Relaxed structures: NbPt3

The amount of Pd in NbPt3 was varied, by putting it in place of one Pt atom (site 1 of 2) in cells of 36, 20 and 8 atoms. In each cell the atoms and the lattice relaxed.

NbPt3 (I4/mmm), relaxed in AM05 (Quantum ESPRESSO):
{"group": "I4/mmm", "cell": {"a": 3.906, "c": 8.0}, "sites": [["Nb", "2a", 0, 0, 0], ["Pt", "2b", 0, 0, 0.5], ["Pt", "4d", 0, 0.5, 0.25]]}

Pd substituting for Pt (site 1 of 2) in NbPt3 (I4/mmm), 3.7% Pd, relaxed in r2SCAN (our DFT code):
{"group": "I4/mmm", "cell": {"a": 11.816, "c": 8.055}, "sites": [["Nb", "2a", 0, 0, 0], ["Nb", "8h", 0.1671, 0.1671, 0.5], ["Nb", "8i", 0, 0.3334, 0], ["Pd", "2b", 0, 0, 0.5], ["Pt", "4d", 0, 0.5, 0.25], ["Pt", "8h", 0.1669, 0.1669, 0], ["Pt", "8j", 0, 0.333, 0.5], ["Pt", "16k", 0.1666, 0.3334, 0.25], ["Pt", "16n", 0, 0.1661, 0.2507]]}

Pd substituting for Pt (site 1 of 2) in NbPt3 (I4/mmm), 3.7% Pd, relaxed in PBEsol (our DFT code):
{"group": "I4/mmm", "cell": {"a": 11.749, "c": 8.012}, "sites": [["Nb", "2a", 0, 0, 0], ["Nb", "8h", 0.167, 0.167, 0.5], ["Nb", "8i", 0, 0.3333, 0], ["Pd", "2b", 0, 0, 0.5], ["Pt", "4d", 0, 0.5, 0.25], ["Pt", "8h", 0.1669, 0.1669, 0], ["Pt", "8j", 0, 0.333, 0.5], ["Pt", "16k", 0.1666, 0.3334, 0.25], ["Pt", "16n", 0, 0.1662, 0.2507]]}

Pd substituting for Pt (site 1 of 2) in NbPt3 (I4/mmm), 3.7% Pd, relaxed in HSE06 (our DFT code):
{"group": "I4/mmm", "cell": {"a": 11.774, "c": 8.02}, "sites": [["Nb", "2a", 0, 0, 0], ["Nb", "8h", 0.1671, 0.1671, 0.5], ["Nb", "8i", 0, 0.3334, 0], ["Pd", "2b", 0, 0, 0.5], ["Pt", "4d", 0, 0.5, 0.25], ["Pt", "8h", 0.167, 0.167, 0], ["Pt", "8j", 0, 0.3329, 0.5], ["Pt", "16k", 0.1666, 0.3334, 0.25], ["Pt", "16n", 0, 0.1662, 0.2505]]}

Pd substituting for Pt (site 1 of 2) in NbPt3 (I4/mmm), 6.67% Pd, relaxed in r2SCAN (our DFT code):
{"group": "I4/m", "cell": {"a": 8.81, "c": 8.042}, "sites": [["Nb", "2a", 0, 0, 0], ["Nb", "8h", 0.1002, 0.699, 0.5], ["Pd", "2b", 0, 0, 0.5], ["Pt", "4d", 0, 0.5, 0.25], ["Pt", "8h", 0.1, 0.6997, 0], ["Pt", "16i", 0.0998, 0.1994, 0.2512]]}

Pd substituting for Pt (site 1 of 2) in NbPt3 (I4/mmm), 6.67% Pd, relaxed in PBEsol (our DFT code):
{"group": "I4/m", "cell": {"a": 8.758, "c": 8.002}, "sites": [["Nb", "2a", 0, 0, 0], ["Nb", "8h", 0.1002, 0.6993, 0.5], ["Pd", "2b", 0, 0, 0.5], ["Pt", "4d", 0, 0.5, 0.25], ["Pt", "8h", 0.1, 0.6997, 0], ["Pt", "16i", 0.0998, 0.1994, 0.251]]}

Pd substituting for Pt (site 1 of 2) in NbPt3 (I4/mmm), 6.67% Pd, relaxed in HSE06 (our DFT code):
{"group": "I4/m", "cell": {"a": 8.778, "c": 8.008}, "sites": [["Nb", "2a", 0, 0, 0], ["Nb", "8h", 0.1002, 0.699, 0.5], ["Pd", "2b", 0, 0, 0.5], ["Pt", "4d", 0, 0.5, 0.25], ["Pt", "8h", 0.1, 0.6996, 0], ["Pt", "16i", 0.0998, 0.1994, 0.2509]]}

Pd substituting for Pt (site 1 of 2) in NbPt3 (I4/mmm), 16.7% Pd, relaxed in r2SCAN (our DFT code):
8
Lattice="-1.9698 1.9698 -4.0101 1.9698 -1.9698 -4.0101 -3.9386 -3.9386 0" pbc="T T T"
Nb -1.969 -1.969 -4.01
Pd 0 0 -4.01
Pt -1.973 -3.942 -2.005
Pt -3.942 -1.973 -2.005
Pt 0.004 -1.966 -2.005
Pt -1.966 0.004 -2.005
Pt -1.969 -1.969 0
Nb 0 0 0

Pd substituting for Pt (site 1 of 2) in NbPt3 (I4/mmm), 16.7% Pd, relaxed in PBEsol (our DFT code):
8
Lattice="-1.9579 1.9579 -3.9913 1.9579 -1.9579 -3.9913 -3.914 -3.914 0" pbc="T T T"
Nb -1.957 -1.957 -3.991
Pd 0 0 -3.991
Pt -1.96 -3.918 -1.996
Pt -3.918 -1.96 -1.996
Pt 0.004 -1.954 -1.996
Pt -1.954 0.004 -1.996
Pt -1.957 -1.957 0
Nb 0 0 0

Pd substituting for Pt (site 1 of 2) in NbPt3 (I4/mmm), 16.7% Pd, relaxed in AM05 (Quantum ESPRESSO):
8
Lattice="-1.9525 1.9525 -3.9839 1.9525 -1.9525 -3.9839 -3.9049 -3.9049 0" pbc="T T T"
Nb -1.952 -1.952 -3.984
Pd 0 0 -3.984
Pt -1.955 -3.908 -1.992
Pt -3.908 -1.955 -1.992
Pt 0.003 -1.95 -1.992
Pt -1.95 0.003 -1.992
Pt -1.952 -1.952 0
Nb 0 0 0

Pd substituting for Pt (site 1 of 2) in NbPt3 (I4/mmm), 16.7% Pd, relaxed in HSE06 (our DFT code):
8
Lattice="-1.9619 1.9619 -3.9972 1.9619 -1.9619 -3.9972 -3.9221 -3.9221 0" pbc="T T T"
Nb -1.961 -1.961 -3.997
Pd 0 0 -3.997
Pt -1.964 -3.926 -1.999
Pt -3.926 -1.964 -1.999
Pt 0.004 -1.958 -1.999
Pt -1.958 0.004 -1.999
Pt -1.961 -1.961 0
Nb 0 0 0
